Relaxed structures from a DFT study of B on O's site in HfO2 (P21/c)

They can include metastable forms and reference structures, such as a clean host or a free molecule. Learned potentials proposed many of the starting structures, and made any amorphous part.

A periodic cell (BHf48O95, charge +5), relaxed in r2SCAN:
144
Lattice="-4.249 10.3634 -5.2171 -4.249 -10.3634 -5.2171 -6.8419 0 10.4537" pbc="T T T"
Hf -7.634 0.119 -9.002
O -8.899 1.326 -7.845
O -8.681 -1.349 -7.737
O -6.822 -4.138 -7.043
Hf -10.271 -0.202 -6.734
Hf -8.213 -2.824 -6.346
O -6.749 -0.063 -6.178
Hf -8.132 2.538 -6.245
O -6.3 3.36 -6.06
O -6.305 -6.863 -6.005
O -4.496 -9.117 -5.317
O -4.526 -3.917 -5.314
O -9.595 1.285 -5.272
O -4.486 6.428 -5.329
O -9.161 -1.256 -5.105
O -4.89 1.036 -5.113
B -6.349 0.446 -4.888
O -7.253 -3.258 -4.506
O -7.18 1.594 -4.474
O -7.313 6.919 -4.397
Hf -5.609 7.988 -4.152
Hf -5.556 -7.531 -4.139
Hf -5.462 -2.493 -4.061
Hf -10.756 -2.358 -4.126
Hf -5.498 2.919 -4.065
O -6.535 -0.565 -3.831
Hf -3.316 -4.982 -3.686
Hf -8.449 -4.927 -3.709
Hf -8.66 0.202 -3.651
Hf -8.5 5.425 -3.665
Hf -3.336 5.452 -3.693
Hf -3.358 0.219 -3.621
O -6.725 -5.979 -3.454
O -11.877 -0.844 -3.393
O -6.786 4.29 -3.423
O -10.02 -3.805 -2.737
O -4.888 -3.836 -2.691
O -10.086 1.36 -2.696
O -4.963 6.521 -2.719
O -4.918 1.426 -2.641
O -4.48 -6.487 -2.483
O -9.554 -1.293 -2.511
O -4.492 -1.315 -2.507
O -9.561 3.857 -2.498
O -4.421 3.918 -2.484
O -7.704 -4.249 -1.864
O -7.732 0.861 -1.874
O -2.616 -4.337 -1.779
O -12.88 0.882 -1.772
O -2.618 0.89 -1.815
O -7.74 6.058 -1.804
Hf -6.055 -5.366 -1.524
Hf -11.169 -0.19 -1.488
Hf -5.973 -0.112 -1.486
Hf -6.046 4.961 -1.518
Hf -8.883 -2.762 -1.092
Hf -3.781 -2.802 -1.055
Hf -8.9 2.399 -1.075
Hf -8.923 7.576 -1.091
Hf -3.771 2.426 -1.047
O -7.141 -1.69 -0.924
O -7.188 -6.871 -0.795
O -12.332 -1.679 -0.764
O -2.079 -1.715 -0.812
O -7.171 3.451 -0.812
O -7.183 8.653 -0.82
O -10.46 -3.893 -0.12
O -5.359 -3.933 -0.109
O -10.462 1.269 -0.08
O -5.337 1.273 -0.079
O -5.356 6.444 -0.125
O -4.856 -6.454 0.12
O -10.005 -6.421 0.131
O -9.977 -1.237 0.078
O -4.857 -1.232 0.11
O -9.979 3.928 0.109
O -4.865 3.955 0.117
O -8.186 -8.628 0.814
O -13.253 -3.456 0.786
O -8.143 -3.435 0.773
O -8.121 1.737 0.785
O -3.008 1.746 0.821
O -8.175 6.916 0.794
O -13.258 1.66 0.921
Hf -6.506 -7.535 1.108
Hf -11.523 -2.406 1.05
Hf -6.418 -2.365 1.061
Hf -11.557 2.817 1.079
Hf -6.42 2.843 1.102
Hf -9.326 -4.949 1.519
Hf -9.243 0.22 1.469
Hf -4.21 0.236 1.545
Hf -9.333 5.407 1.518
O -7.626 -6.032 1.817
O -7.564 -0.837 1.757
O -2.462 -0.82 1.803
O -12.723 4.31 1.821
O -7.605 4.33 1.804
O -12.739 -0.914 1.947
O -10.902 -3.854 2.504
O -5.803 -3.821 2.496
O -5.772 1.374 2.521
O -10.913 6.509 2.505
O -10.301 -1.386 2.64
O -10.901 1.357 2.571
O -10.435 -6.519 2.737
O -5.289 -1.308 2.723
O -10.404 3.863 2.716
O -5.263 3.908 2.718
O -8.588 -4.334 3.418
O -8.601 0.87 3.398
O -3.435 0.921 3.42
O -8.571 6.076 3.4
Hf -11.695 -0.207 3.545
Hf -11.984 -5.375 3.696
Hf -6.869 -5.397 3.711
Hf -6.859 -0.204 3.699
Hf -11.982 4.97 3.696
Hf -6.835 5.024 3.671
Hf -9.714 -2.842 4.127
Hf -4.671 2.399 4.141
Hf -9.636 2.48 4.102
Hf -9.768 7.543 4.119
Hf -9.783 -7.973 4.159
O -8.062 -6.911 4.447
O -8.054 -1.708 4.411
O -8.002 3.484 4.398
O -6.237 -3.915 5.107
O -6.253 1.275 5.117
O -10.995 -1.348 5.205
O -5.745 -1.241 5.334
O -10.85 3.902 5.334
O -10.86 9.101 5.318
O -10.833 -6.432 5.36
O -9.041 -3.452 6.034
O -9.159 1.747 5.98
Hf -7.3 -2.373 6.305
Hf -7.306 2.818 6.332
Hf -5.112 0.227 6.75
O -8.525 -0.877 7.025
O -8.509 4.315 7.049
O -6.693 1.343 7.721
O -6.194 -1.331 7.936
Hf -7.742 -0.214 8.907

A periodic cell (BHf48O95, charge +4, atomic moments summing to 0.6 μB), relaxed in r2SCAN:
144
Lattice="-4.249 10.3634 -5.2171 -4.249 -10.3634 -5.2171 -6.8419 0 10.4537" pbc="T T T"
Hf -7.652 0.139 -8.973
O -9.003 1.341 -7.9
O -8.66 -1.333 -7.71
O -6.831 -4.226 -7.036
Hf -10.258 -0.211 -6.733
O -6.851 0.591 -6.43
Hf -8.117 -2.824 -6.33
Hf -8.076 2.485 -6.291
O -6.298 -6.879 -6.02
O -6.304 3.44 -6.022
O -4.494 -9.112 -5.331
O -4.507 -3.898 -5.349
O -9.576 1.279 -5.286
O -4.489 6.44 -5.338
O -9.157 -1.254 -5.115
O -4.921 1.085 -5.134
B -6.402 0.655 -4.999
O -7.294 -3.317 -4.431
O -7.204 1.717 -4.381
Hf -5.508 -2.442 -4.189
O -6.609 -0.528 -4.16
Hf -5.609 7.981 -4.153
Hf -5.554 -7.535 -4.137
Hf -10.74 -2.37 -4.139
Hf -5.494 2.964 -4.045
Hf -3.333 -4.957 -3.7
Hf -8.455 -4.935 -3.696
Hf -8.645 0.192 -3.675
Hf -8.495 5.424 -3.684
Hf -3.33 5.448 -3.695
Hf -3.385 0.21 -3.636
O -6.729 -5.999 -3.446
O -11.868 -0.85 -3.396
O -6.762 4.343 -3.408
O -10.03 -3.812 -2.729
O -4.903 -3.818 -2.742
O -10.072 1.36 -2.701
O -4.94 6.534 -2.724
O -4.936 1.426 -2.636
O -4.454 -6.495 -2.495
O -9.541 -1.299 -2.521
O -4.59 -1.284 -2.547
O -9.55 3.855 -2.499
O -4.414 3.923 -2.473
O -7.722 0.822 -1.878
O -7.719 -4.284 -1.83
O -2.619 -4.305 -1.804
O -12.872 0.879 -1.775
O -2.633 0.878 -1.81
O -7.74 6.067 -1.805
Hf -6.029 -5.373 -1.537
Hf -11.159 -0.195 -1.499
Hf -6.036 4.989 -1.505
Hf -5.963 -0.097 -1.435
Hf -8.879 -2.775 -1.094
Hf -3.803 -2.795 -1.091
Hf -8.892 2.389 -1.082
Hf -8.922 7.575 -1.093
Hf -3.765 2.426 -1.046
O -7.142 -1.693 -0.915
O -7.181 -6.875 -0.8
O -12.327 -1.684 -0.773
O -2.095 -1.71 -0.82
O -7.166 3.449 -0.82
O -7.192 8.656 -0.815
O -10.461 -3.898 -0.122
O -5.36 -3.923 -0.128
O -10.466 1.265 -0.082
O -5.336 1.277 -0.059
O -10.481 6.444 -0.116
O -5.344 6.449 -0.117
O -4.845 -6.453 0.11
O -10.011 -6.428 0.128
O -9.979 -1.239 0.077
O -4.856 -1.226 0.111
O -9.976 3.919 0.107
O -4.869 3.948 0.126
O -8.172 -8.63 0.812
O -13.253 -3.455 0.788
O -8.148 -3.432 0.781
O -3.07 -3.442 0.794
O -8.124 1.724 0.777
O -3.013 1.742 0.819
O -8.171 6.91 0.794
O -13.276 1.678 0.919
Hf -6.476 -7.531 1.092
Hf -11.529 -2.402 1.052
Hf -6.424 -2.366 1.061
Hf -11.566 2.811 1.088
Hf -6.427 2.842 1.106
Hf -9.322 -4.956 1.513
Hf -9.271 0.219 1.483
Hf -9.339 5.406 1.513
Hf -4.198 0.236 1.557
O -7.616 -6.037 1.811
O -7.577 -0.841 1.759
O -2.462 -0.837 1.809
O -12.731 4.315 1.819
O -7.612 4.329 1.802
O -12.765 -0.913 1.919
O -10.891 -3.859 2.487
O -5.8 -3.826 2.485
O -5.77 1.369 2.521
O -10.908 6.516 2.493
O -10.339 -1.375 2.643
O -10.918 1.313 2.578
O -10.423 -6.53 2.728
O -5.293 -1.312 2.719
O -10.416 3.849 2.713
O -5.281 3.895 2.727
O -8.584 -4.333 3.411
O -8.588 0.881 3.39
O -3.44 0.908 3.425
O -8.583 6.068 3.404
Hf -11.789 -0.257 3.575
Hf -11.973 -5.389 3.687
Hf -6.866 -5.403 3.706
Hf -6.858 -0.202 3.691
Hf -11.992 4.982 3.691
Hf -6.847 5.015 3.676
Hf -9.714 -2.83 4.111
Hf -4.661 2.397 4.143
Hf -9.662 2.459 4.1
Hf -9.771 7.549 4.118
Hf -9.781 -7.978 4.157
O -8.059 -6.913 4.448
O -8.039 -1.712 4.397
O -8.017 3.468 4.39
O -6.246 1.271 5.116
O -10.882 -1.269 5.227
O -10.838 -6.421 5.347
O -5.741 -1.24 5.335
O -10.834 3.919 5.338
O -10.869 9.11 5.331
O -9.03 -3.452 6.013
O -9.175 1.737 5.977
Hf -7.305 -2.366 6.3
Hf -7.31 2.807 6.322
Hf -5.102 0.227 6.748
O -8.535 -0.879 7.028
O -8.495 4.306 7.033
O -6.693 1.337 7.714
O -6.195 -1.329 7.938
Hf -7.751 -0.213 8.909

A periodic cell (BHf48O95, charge -3), relaxed in r2SCAN:
144
Lattice="-4.249 10.3634 -5.2171 -4.249 -10.3634 -5.2171 -6.8419 0 10.4537" pbc="T T T"
Hf -7.593 0.18 -8.77
O -8.794 -1.47 -7.835
O -6.891 -4.367 -6.998
Hf -10.112 -0.16 -6.757
B -7.344 0.29 -6.47
Hf -7.881 -2.653 -6.311
Hf -8.062 2.33 -6.247
O -5.936 -2.119 -6.139
O -6.288 3.423 -6.032
O -4.512 -9.096 -5.356
O -4.413 -4.011 -5.283
O -9.758 1.334 -5.282
O -4.464 1.28 -5.286
O -4.476 6.434 -5.344
O -9.142 -1.303 -5.112
O -7.28 -3.381 -4.382
O -7.448 2.019 -4.184
Hf -5.586 7.968 -4.158
Hf -5.571 -7.539 -4.147
Hf -10.671 -2.359 -4.148
Hf -5.491 -2.418 -4.12
Hf -5.591 2.826 -4.12
Hf -8.333 0.24 -3.872
Hf -3.329 -4.999 -3.677
Hf -8.459 -4.926 -3.718
Hf -3.341 0.227 -3.687
Hf -8.47 5.408 -3.678
Hf -3.349 5.411 -3.683
O -6.661 -0.857 -3.475
O -6.747 -6.013 -3.435
O -11.859 -0.862 -3.408
O -6.695 4.427 -3.442
O -5.042 -8.972 -2.796
O -10.038 -3.852 -2.726
O -4.894 -3.85 -2.708
O -10.027 1.336 -2.702
O -4.925 1.333 -2.717
O -4.912 6.482 -2.747
O -4.446 -6.495 -2.499
O -9.529 -1.345 -2.524
O -4.409 -1.335 -2.47
O -4.436 3.83 -2.5
O -9.546 3.859 -2.463
O -7.722 -4.296 -1.812
O -2.602 -4.329 -1.774
O -7.711 0.826 -1.817
O -12.822 0.862 -1.777
O -2.609 0.866 -1.79
O -7.721 6.058 -1.777
Hf -6.008 -5.401 -1.515
Hf -11.072 -0.209 -1.544
Hf -6.003 -0.214 -1.527
Hf -5.964 5.019 -1.527
Hf -8.897 -2.795 -1.1
Hf -3.785 -2.805 -1.081
Hf -8.864 2.343 -1.108
Hf -3.79 2.372 -1.088
Hf -8.863 7.585 -1.068
O -7.206 -6.868 -0.792
O -12.263 -1.727 -0.798
O -7.168 -1.731 -0.82
O -2.067 -1.727 -0.831
O -7.156 3.459 -0.835
O -2.065 3.454 -0.835
O -7.173 8.675 -0.806
O -10.458 -3.915 -0.107
O -5.371 -3.896 -0.122
O -10.459 1.257 -0.096
O -5.36 1.259 -0.119
O -10.458 6.446 -0.101
O -5.311 6.463 -0.122
O -9.982 -6.42 0.129
O -4.932 -6.366 0.149
O -9.955 -1.244 0.092
O -4.874 -1.244 0.124
O -9.979 3.925 0.138
O -4.864 3.942 0.113
O -8.187 -8.601 0.841
O -8.153 -3.451 0.812
O -3.085 -3.43 0.817
O -8.144 1.718 0.799
O -3.075 1.762 0.802
O -8.151 6.906 0.818
O -13.266 -3.425 0.856
O -13.287 1.733 0.875
Hf -6.426 -7.556 1.121
Hf -6.432 -2.366 1.088
Hf -11.519 -2.35 1.112
Hf -11.549 2.782 1.112
Hf -6.433 2.812 1.075
Hf -9.323 -4.955 1.548
Hf -4.186 0.226 1.546
Hf -9.332 5.401 1.536
Hf -9.346 0.208 1.552
O -7.62 -6.033 1.841
O -7.595 -0.851 1.8
O -2.507 -0.851 1.775
O -12.65 -0.805 1.795
O -12.692 4.321 1.823
O -7.61 4.313 1.805
O -10.909 -3.87 2.517
O -5.783 -3.833 2.505
O -10.893 1.336 2.529
O -5.787 1.346 2.498
O -10.884 6.522 2.512
O -10.405 -6.529 2.747
O -10.312 -1.391 2.68
O -5.3 -1.327 2.736
O -10.399 3.843 2.75
O -5.295 3.853 2.724
O -10.395 9.031 2.742
O -8.588 -4.298 3.445
O -8.575 0.874 3.426
O -3.455 0.887 3.421
O -8.581 6.048 3.438
Hf -11.982 -5.401 3.709
Hf -6.869 -5.397 3.723
Hf -6.864 -0.215 3.701
Hf -11.97 4.946 3.728
Hf -6.861 4.963 3.702
Hf -12.115 -0.219 3.775
Hf -4.627 2.37 4.133
Hf -9.766 -8.015 4.18
Hf -9.784 -2.789 4.153
Hf -9.773 2.358 4.161
Hf -9.745 7.579 4.163
O -8.043 -6.91 4.44
O -8.035 -1.724 4.423
O -8.036 3.457 4.421
O -6.214 1.259 5.105
O -10.827 -6.466 5.35
O -5.727 -1.245 5.349
O -10.844 9.095 5.334
O -10.775 -1.254 5.404
O -10.83 3.939 5.357
O -8.99 1.722 6.047
O -9.002 -3.452 6.072
Hf -7.3 -2.369 6.321
Hf -7.282 2.814 6.314
Hf -5.069 0.226 6.758
O -8.447 -0.848 7.039
O -8.459 4.32 7.024
O -6.636 1.331 7.722
Hf -7.713 -0.212 8.948

A periodic cell (BHf24O47, charge -3), relaxed in r2SCAN:
72
Lattice="5.9776 -5.1817 -5.2301 5.9776 5.1817 -5.2301 3.3847 0 10.4407" pbc="T T T"
O 8.463 0.863 -7.031
Hf 10.174 -0.265 -6.662
Hf 7.325 -2.837 -6.374
Hf 7.302 2.391 -6.315
O 8.943 -1.698 -5.877
O 10.798 1.25 -5.309
O 6.186 3.898 -5.163
O 6.243 -1.274 -5.064
O 11.417 -1.213 -5.148
O 8.065 1.69 -4.481
Hf 9.769 2.805 -4.115
Hf 9.38 -2.686 -3.841
Hf 11.935 0.171 -3.713
Hf 6.875 0.258 -3.68
Hf 6.927 -4.874 -3.613
O 8.534 -0.869 -3.341
O 5.18 -3.863 -2.67
O 10.418 1.326 -2.722
O 5.317 1.377 -2.744
O 5.734 -1.25 -2.462
O 5.765 3.876 -2.495
O 10.879 -1.328 -2.445
B 8.034 -3.631 -2.222
O 2.602 1.024 -2.048
O 7.676 1.03 -1.884
O 12.76 0.919 -1.835
Hf 4.188 -0.161 -1.499
Hf 9.292 -0.213 -1.502
Hf 14.455 -0.195 -1.525
Hf 6.409 -2.766 -1.115
Hf 6.434 2.441 -1.062
O 3.006 -1.669 -0.797
O 8.144 3.592 -0.732
O 7.923 -1.329 -0.54
O 4.957 1.262 -0.146
O 10.01 1.257 -0.124
O 10.431 -1.288 0.119
O 5.264 -1.224 0.165
O 2.239 1.228 0.332
O 7.294 1.676 0.749
O 7.18 -3.518 0.762
O 12.327 1.668 0.793
Hf 8.856 -2.38 1.039
Hf 8.932 2.856 1.072
Hf 6.121 0.196 1.46
Hf 11.126 0.209 1.531
O 2.53 -1.028 1.89
O 12.777 -0.958 1.878
O 7.699 4.269 1.867
O 7.706 -0.992 1.961
O 9.548 -3.856 2.47
O 4.694 1.254 2.458
O 9.578 1.351 2.477
O 4.956 -1.356 2.727
O 10.043 -1.325 2.719
O 10.049 3.886 2.716
O 6.895 0.934 3.375
Hf 3.339 -0.133 3.607
Hf 8.497 -0.244 3.741
Hf 5.577 -2.799 4.135
Hf 5.623 2.362 4.104
O 7.281 -1.685 4.49
O 7.244 3.555 4.457
O 9.115 -3.862 5.106
O 4.104 1.243 5.13
O 9.137 1.253 5.102
O 4.553 -1.309 5.373
O 6.417 1.671 5.921
Hf 8.058 2.844 6.301
Hf 8.048 -2.382 6.352
Hf 5.175 0.23 6.683
O 6.84 -0.908 7.046

A periodic cell (BHf24O47, charge -1), relaxed in r2SCAN:
72
Lattice="5.9776 -5.1817 -5.2301 5.9776 5.1817 -5.2301 3.3847 0 10.4407" pbc="T T T"
O 8.537 0.884 -7.037
Hf 10.33 -0.147 -6.686
B 12.949 0.066 -6.544
Hf 7.345 -2.777 -6.329
Hf 7.351 2.353 -6.287
O 9.044 -1.701 -6.04
O 10.664 1.365 -5.288
O 11.274 -1.331 -5.077
O 6.236 -1.249 -5.126
O 6.173 3.898 -5.056
O 8.029 -3.405 -4.395
O 8.001 1.777 -4.356
Hf 9.767 -2.377 -4.129
Hf 9.778 2.812 -4.079
Hf 12.111 0.186 -3.894
Hf 6.879 0.213 -3.669
O 8.603 -0.834 -3.453
O 5.269 -3.78 -2.804
O 10.418 1.279 -2.717
O 5.371 1.521 -2.72
O 10.908 -1.382 -2.523
O 5.767 -1.294 -2.509
O 6.184 4.153 -2.193
O 12.758 0.822 -1.882
O 2.524 0.889 -1.812
O 7.561 0.72 -1.733
Hf 14.448 -0.228 -1.565
Hf 9.364 -0.257 -1.549
Hf 4.235 -0.211 -1.497
Hf 6.392 -2.873 -1.085
Hf 6.576 2.393 -1.031
O 8.522 3.02 -0.957
O 8.233 -1.892 -0.921
O 3.025 -1.671 -0.774
O 10.081 1.132 -0.078
O 4.9 1.242 -0.103
O 5.346 -1.25 0.106
O 10.518 -1.325 0.106
O 12.347 1.682 0.758
O 7.103 -3.29 0.882
O 7.19 1.767 0.853
Hf 8.905 -2.393 1.048
Hf 8.998 2.716 1.08
Hf 5.996 0.191 1.516
Hf 11.219 0.166 1.531
Hf 0.914 0.253 1.454
O 7.794 -0.802 1.721
O 7.837 4.297 1.714
O 13.004 -0.903 1.831
O 2.65 -0.769 1.794
O 9.559 -3.857 2.462
O 4.424 1.293 2.505
O 9.625 1.298 2.488
O 4.978 -1.388 2.703
O 10.075 -1.35 2.698
O 10.078 3.824 2.759
O 6.757 0.836 3.404
Hf 8.479 -0.233 3.651
Hf 3.291 -0.29 3.756
Hf 5.585 -2.878 4.084
Hf 5.523 2.325 4.081
O 7.317 -1.756 4.345
O 7.276 3.416 4.334
O 9.143 -3.928 5.04
O 3.964 1.206 5.105
O 9.116 1.225 5.075
O 4.555 -1.292 5.374
O 6.292 1.677 5.976
Hf 7.976 2.728 6.188
Hf 8.041 -2.345 6.265
Hf 5.126 0.182 6.75
O 6.873 -0.854 7.019

A periodic cell (BHf24O47, charge +1), relaxed in r2SCAN:
72
Lattice="5.9776 -5.1817 -5.2301 5.9776 5.1817 -5.2301 3.3847 0 10.4407" pbc="T T T"
O 8.526 0.897 -7.046
Hf 10.27 -0.19 -6.725
Hf 7.325 -2.789 -6.341
B 13.131 -0.043 -6.298
Hf 7.331 2.366 -6.31
O 9.02 -1.706 -6.034
O 10.698 1.319 -5.305
O 11.257 -1.348 -5.087
O 6.23 -1.249 -5.121
O 6.222 3.928 -5.137
O 8.031 -3.466 -4.402
O 8.012 1.759 -4.404
Hf 9.709 -2.345 -4.12
Hf 9.772 2.802 -4.134
Hf 11.997 0.202 -3.802
Hf 6.86 0.232 -3.705
O 8.571 -0.832 -3.42
O 5.428 -3.865 -2.742
O 5.282 1.346 -2.732
O 10.421 1.332 -2.731
O 5.779 -1.349 -2.509
O 10.889 -1.323 -2.512
O 5.863 3.859 -2.498
O 12.745 0.866 -1.87
O 2.509 0.878 -1.834
O 7.63 0.947 -1.81
Hf 14.452 -0.196 -1.581
Hf 4.216 -0.258 -1.545
Hf 9.333 -0.201 -1.536
Hf 6.337 2.329 -1.095
Hf 6.423 -2.887 -1.043
O 8.198 -1.797 -0.881
O 3.022 -1.687 -0.779
O 7.879 3.962 -0.793
O 4.875 1.215 -0.133
O 9.972 1.295 -0.131
O 5.385 -1.278 0.087
O 10.498 -1.224 0.094
O 7.233 1.761 0.72
O 7.183 -3.389 0.848
O 12.334 1.697 0.757
Hf 8.931 -2.36 1.049
Hf 8.951 2.798 1.133
Hf 0.91 0.172 1.428
Hf 6.074 0.224 1.46
Hf 11.17 0.217 1.524
O 7.784 -0.818 1.744
O 12.887 -0.864 1.813
O 2.643 -0.823 1.827
O 7.726 4.285 1.795
O 9.568 -3.841 2.44
O 4.463 1.34 2.459
O 9.578 1.354 2.483
O 5.001 -1.343 2.681
O 10.054 -1.325 2.71
O 10.057 3.849 2.698
O 6.763 0.895 3.361
Hf 3.567 -0.149 3.612
Hf 8.474 -0.213 3.679
Hf 5.613 -2.849 4.106
Hf 5.61 2.422 4.107
O 7.298 -1.703 4.396
O 7.309 3.483 4.407
O 9.127 -3.915 5.054
O 4.043 1.276 5.065
O 9.117 1.256 5.085
O 4.417 -1.267 5.272
O 6.336 1.724 5.997
Hf 8.073 -2.374 6.284
Hf 8.032 2.811 6.282
Hf 5.165 0.224 6.729
O 6.845 -0.904 7.007

A periodic cell (BHf48O95, charge +3), relaxed in r2SCAN:
144
Lattice="-4.249 10.3634 -5.2171 -4.249 -10.3634 -5.2171 -6.8419 0 10.4537" pbc="T T T"
Hf -7.634 0.15 -8.995
O -9.034 1.32 -7.908
O -8.657 -1.323 -7.712
O -6.84 -4.296 -7.032
Hf -10.275 -0.264 -6.733
Hf -8.031 -2.814 -6.3
Hf -8.28 2.467 -6.339
O -6.249 3.142 -6.122
O -6.327 -1.685 -6.019
B -6.15 1.627 -5.922
O -4.766 1.308 -5.457
O -4.496 -9.126 -5.333
O -4.48 -3.918 -5.338
O -9.584 1.246 -5.308
O -4.476 6.429 -5.337
O -9.124 -1.271 -5.106
O -7.072 1.574 -4.679
O -7.282 -3.465 -4.422
O -7.302 6.892 -4.393
Hf -5.586 -7.539 -4.156
Hf -10.704 -2.385 -4.119
Hf -5.573 -2.385 -4.137
Hf -5.587 7.958 -4.136
Hf -5.478 2.897 -3.951
Hf -8.481 -4.963 -3.693
Hf -3.35 -4.973 -3.696
Hf -8.469 0.162 -3.688
Hf -8.495 5.41 -3.668
Hf -3.331 5.428 -3.686
Hf -3.309 0.145 -3.616
O -6.766 -6.046 -3.418
O -11.865 -0.877 -3.402
O -6.753 -0.898 -3.398
O -6.771 4.281 -3.416
O -10.049 -3.842 -2.708
O -4.911 -3.839 -2.717
O -10.025 1.321 -2.726
O -4.88 1.35 -2.718
O -4.925 6.516 -2.717
O -4.492 -6.491 -2.515
O -9.528 -1.317 -2.506
O -4.441 -1.338 -2.484
O -9.559 3.84 -2.49
O -4.424 3.878 -2.433
O -7.659 0.954 -1.913
O -7.738 -4.291 -1.808
O -2.595 0.841 -1.775
O -12.856 0.859 -1.785
O -7.731 6.046 -1.801
O -2.644 -4.424 -1.736
Hf -6.062 -5.357 -1.531
Hf -11.129 -0.211 -1.522
Hf -6.009 -0.229 -1.515
Hf -6.019 4.988 -1.477
Hf -8.911 -2.797 -1.071
Hf -3.79 -2.828 -1.068
Hf -8.892 2.376 -1.087
Hf -8.915 7.547 -1.072
Hf -3.768 2.359 -1.042
O -7.164 -6.915 -0.796
O -2.059 -1.767 -0.817
O -12.301 -1.718 -0.781
O -7.205 -1.689 -0.784
O -7.18 3.474 -0.791
O -2.062 3.458 -0.794
O -7.184 8.622 -0.8
O -10.479 -3.926 -0.103
O -5.366 -3.944 -0.1
O -5.338 1.238 -0.107
O -10.459 1.253 -0.121
O -10.473 6.423 -0.093
O -5.353 6.435 -0.104
O -10.014 -6.455 0.133
O -4.857 -6.46 0.123
O -9.988 -1.258 0.104
O -4.865 -1.281 0.12
O -9.983 3.906 0.127
O -4.87 3.916 0.137
O -8.169 -8.655 0.815
O -13.261 -3.459 0.816
O -8.162 -3.475 0.808
O -8.123 1.682 0.772
O -3.021 1.705 0.822
O -8.159 6.884 0.813
O -13.284 1.689 0.87
Hf -6.485 -7.567 1.12
Hf -11.535 -2.403 1.072
Hf -6.448 -2.381 1.097
Hf -11.56 2.776 1.095
Hf -6.427 2.795 1.095
Hf -9.341 -4.981 1.532
Hf -9.301 0.208 1.501
Hf -4.219 0.196 1.534
Hf -9.317 5.371 1.526
O -7.628 -6.068 1.826
O -7.605 -0.885 1.822
O -2.477 -0.875 1.808
O -12.729 4.298 1.826
O -7.614 4.283 1.822
O -12.759 -0.87 1.867
O -10.902 -3.878 2.501
O -5.8 -3.855 2.513
O -10.876 1.29 2.489
O -5.771 1.324 2.507
O -10.919 6.463 2.521
O -10.431 -6.546 2.735
O -10.371 -1.402 2.693
O -5.292 -1.342 2.733
O -10.417 3.823 2.74
O -5.297 3.846 2.744
O -10.409 8.989 2.73
O -8.591 -4.346 3.436
O -8.585 0.857 3.414
O -3.446 0.873 3.417
O -8.589 6.032 3.421
Hf -11.972 -5.398 3.703
Hf -6.873 -5.421 3.719
Hf -11.878 -0.36 3.652
Hf -6.863 -0.233 3.705
Hf -11.961 4.976 3.679
Hf -6.864 4.956 3.702
Hf -9.771 -7.996 4.148
Hf -9.73 2.37 4.099
Hf -4.654 2.362 4.138
Hf -9.747 7.531 4.134
Hf -9.723 -2.851 4.152
O -8.053 -6.931 4.436
O -8.035 -1.74 4.437
O -8.065 3.443 4.42
O -6.236 1.246 5.114
O -5.728 -1.268 5.343
O -10.82 -1.22 5.333
O -10.848 9.093 5.333
O -10.845 -6.44 5.353
O -10.916 3.92 5.377
O -9.152 1.704 6
O -9.018 -3.467 6.066
Hf -7.28 -2.403 6.313
Hf -7.328 2.782 6.315
Hf -5.093 0.201 6.752
O -8.502 4.281 7.039
O -8.463 -0.894 7.052
O -6.679 1.308 7.717
Hf -7.718 -0.245 8.931

A periodic cell (BHf24O47, charge +3), relaxed in r2SCAN:
72
Lattice="5.9776 -5.1817 -5.2301 5.9776 5.1817 -5.2301 3.3847 0 10.4407" pbc="T T T"
O 8.445 0.84 -7.018
Hf 10.141 -0.25 -6.737
Hf 7.3 2.372 -6.3
O 9.017 -1.808 -5.985
O 10.767 1.242 -5.3
O 11.387 -1.232 -5.156
O 6.263 -1.266 -5.116
O 6.194 3.908 -5.099
O 7.965 1.809 -4.349
Hf 9.897 -2.282 -4.139
Hf 9.703 2.807 -4.113
O 8.032 -3.275 -3.738
Hf 6.886 0.196 -3.705
Hf 12.036 0.226 -3.711
O 8.739 -0.67 -3.573
O 5.308 1.342 -2.695
O 10.438 1.34 -2.7
O 5.351 -3.884 -2.637
O 5.758 -1.329 -2.51
O 10.985 -1.322 -2.535
O 5.8 3.86 -2.492
B 8.265 -3.369 -2.323
O 12.791 0.919 -1.863
O 7.584 0.733 -1.725
O 2.449 0.861 -1.707
Hf 9.392 -0.152 -1.629
O 8.284 -2.217 -1.494
Hf 4.179 -0.176 -1.519
Hf 14.452 -0.232 -1.519
Hf 6.452 2.345 -1.081
Hf 6.198 -2.759 -1.046
O 3.06 -1.745 -0.788
O 8.154 3.466 -0.829
O 10.023 1.247 -0.128
O 4.85 1.266 -0.059
O 10.302 -1.289 0.044
O 5.354 -1.26 0.104
O 7.2 -3.468 0.645
O 7.171 1.739 0.814
O 12.361 1.669 0.795
Hf 8.923 -2.48 1.1
Hf 8.902 2.792 1.09
Hf 6.026 0.209 1.524
Hf 11.112 0.212 1.503
Hf 0.835 0.102 1.561
O 7.723 -0.904 1.685
O 12.809 -0.909 1.829
O 2.604 -0.816 1.848
O 7.762 4.33 1.799
O 9.538 -3.831 2.511
O 9.546 1.32 2.476
O 4.339 1.378 2.584
O 4.939 -1.336 2.728
O 10.019 -1.35 2.69
O 10.034 3.841 2.746
O 6.716 0.853 3.395
Hf 3.444 -0.3 3.744
Hf 8.457 -0.19 3.671
Hf 10.641 -2.729 4.071
Hf 5.621 -2.816 4.161
Hf 5.571 2.373 4.172
O 7.336 -1.718 4.427
O 7.264 3.476 4.434
O 9.098 1.231 5.098
O 9.275 -3.924 5.161
O 4.001 1.195 5.16
O 4.529 -1.296 5.364
O 6.29 1.717 6.051
Hf 8.053 -2.362 6.309
Hf 8.016 2.774 6.316
Hf 5.141 0.179 6.78
O 6.857 -0.868 7.041
